Relaxed structures: MoO2

Shear strain was applied to MoO2 between [110] and [001]. The strain is the decrease of the right angle between them, in hundredths of a radian. Only the atoms relaxed in the strained cells.

MoO2 (P42/mnm), spin-polarized, relaxed in TM (VASP):
{"group": "P4_2/mnm", "cell": {"a": 4.648, "c": 3.208}, "sites": [["Mo", "2a", 0, 0, 0], ["O", "4f", 0.1952, 0.8048, 0.5]]}

MoO2 (P42/mnm), +1.2% shear strain between [110] and [001], spin-polarized, relaxed in r2SCAN (our DFT code):
{"group": "C2/m", "cell": {"a": 6.554, "b": 6.554, "c": 3.189, "beta": 90.69}, "sites": [["Mo", "2a", 0, 0, 0], ["Mo", "2d", 0, 0.5, 0.5], ["O", "4h", 0, 0.1952, 0.5], ["O", "4i", 0.1952, 0.5, 0.0025]]}

MoO2 (P42/mnm), +1.2% shear strain between [110] and [001], spin-polarized, relaxed in PBEsol (our DFT code):
{"group": "C2/m", "cell": {"a": 6.531, "b": 6.531, "c": 3.159, "beta": 90.69}, "sites": [["Mo", "2a", 0, 0, 0], ["Mo", "2d", 0, 0.5, 0.5], ["O", "4h", 0, 0.1951, 0.5], ["O", "4i", 0.1951, 0.5, 0.0031]]}

MoO2 (P42/mnm), +1.2% shear strain between [110] and [001], spin-polarized, relaxed in HSE06 (our DFT code):
{"group": "C2/m", "cell": {"a": 6.536, "b": 6.536, "c": 3.169, "beta": 90.69}, "sites": [["Mo", "2a", 0, 0, 0], ["Mo", "2d", 0, 0.5, 0.5], ["O", "4h", 0, 0.1973, 0.5], ["O", "4i", 0.1972, 0.5, 0.0022]]}

MoO2 (P42/mnm), +2.4% shear strain between [110] and [001], spin-polarized, relaxed in r2SCAN (our DFT code):
{"group": "C2/m", "cell": {"a": 6.555, "b": 6.554, "c": 3.189, "beta": 91.38}, "sites": [["Mo", "2a", 0, 0, 0], ["Mo", "2d", 0, 0.5, 0.5], ["O", "4h", 0, 0.1952, 0.5], ["O", "4i", 0.1952, 0.5, 0.005]]}

MoO2 (P42/mnm), +2.4% shear strain between [110] and [001], spin-polarized, relaxed in PBEsol (our DFT code):
{"group": "C2/m", "cell": {"a": 6.532, "b": 6.531, "c": 3.159, "beta": 91.38}, "sites": [["Mo", "2a", 0, 0, 0], ["Mo", "2d", 0, 0.5, 0.5], ["O", "4h", 0, 0.1951, 0.5], ["O", "4i", 0.1951, 0.5, 0.0062]]}

MoO2 (P42/mnm), +2.4% shear strain between [110] and [001], spin-polarized, relaxed in HSE06 (our DFT code):
{"group": "C2/m", "cell": {"a": 6.537, "b": 6.536, "c": 3.169, "beta": 91.38}, "sites": [["Mo", "2a", 0, 0, 0], ["Mo", "2d", 0, 0.5, 0.5], ["O", "4h", 0, 0.1973, 0.5], ["O", "4i", 0.1973, 0.5, 0.0044]]}

MoO2 (P42/mnm), +3.6% shear strain between [110] and [001], spin-polarized, relaxed in r2SCAN (our DFT code):
{"group": "C2/m", "cell": {"a": 6.555, "b": 6.554, "c": 3.189, "beta": 92.06}, "sites": [["Mo", "2a", 0, 0, 0], ["Mo", "2d", 0, 0.5, 0.5], ["O", "4h", 0, 0.1953, 0.5], ["O", "4i", 0.1952, 0.5, 0.0076]]}

MoO2 (P42/mnm), +3.6% shear strain between [110] and [001], spin-polarized, relaxed in PBEsol (our DFT code):
{"group": "C2/m", "cell": {"a": 6.532, "b": 6.531, "c": 3.159, "beta": 92.06}, "sites": [["Mo", "2a", 0, 0, 0], ["Mo", "2d", 0, 0.5, 0.5], ["O", "4h", 0, 0.1951, 0.5], ["O", "4i", 0.195, 0.5, 0.0093]]}

MoO2 (P42/mnm), +3.6% shear strain between [110] and [001], spin-polarized, relaxed in TM (VASP):
{"group": "C2/m", "cell": {"a": 6.574, "b": 6.573, "c": 3.208, "beta": 92.06}, "sites": [["Mo", "2a", 0, 0, 0], ["Mo", "2d", 0, 0.5, 0.5], ["O", "4h", 0, 0.1953, 0.5], ["O", "4i", 0.1952, 0.5, 0.0087]]}

MoO2 (P42/mnm), +3.6% shear strain between [110] and [001], spin-polarized, relaxed in HSE06 (our DFT code):
{"group": "C2/m", "cell": {"a": 6.537, "b": 6.536, "c": 3.169, "beta": 92.06}, "sites": [["Mo", "2a", 0, 0, 0], ["Mo", "2d", 0, 0.5, 0.5], ["O", "4h", 0, 0.1973, 0.5], ["O", "4i", 0.1973, 0.5, 0.0066]]}
